Relaxed structures: Ta2O5

Films of Ta2O5 with (010) faces were cut to different thicknesses. Each has the bulk's composition, and bare surfaces. The in-plane lattice was held at the bulk's, and all atoms relaxed.

The (010) surface of Ta2O5 (Pmmn), 6.5 Å film, relaxed in PBEsol:
7
Lattice="3.8689 0 0 0 3.8383 0 0 0 17.811" pbc="T T F"
O 0.036 1.919 6.642
O 1.971 0 6.694
Ta 0.038 0 7.031
O 0.037 0 8.906
Ta 0.038 0 10.78
O 1.971 0 11.117
O 0.036 1.919 11.169

The (010) surface of Ta2O5 (Pmmn), 19.5 Å film, relaxed in PBEsol:
21
Lattice="3.8689 0 0 0 3.8383 0 0 0 30.8036" pbc="T T F"
O 1.95 0 6.673
O 0.014 1.919 6.666
Ta 0.023 0 7.03
O 0.023 0 8.906
Ta 0.088 0 10.804
O 1.971 0 10.839
O 0.017 1.919 11.317
O 0.003 0 12.991
O 1.917 1.919 13.462
Ta 3.798 1.919 13.502
O 3.863 1.919 15.402
O 1.917 1.919 17.341
Ta 3.798 1.919 17.302
O 0.003 0 17.812
O 0.017 1.919 19.486
Ta 0.088 0 20
O 1.971 0 19.964
O 0.023 0 21.897
Ta 0.023 0 23.773
O 1.95 0 24.131
O 0.014 1.919 24.137
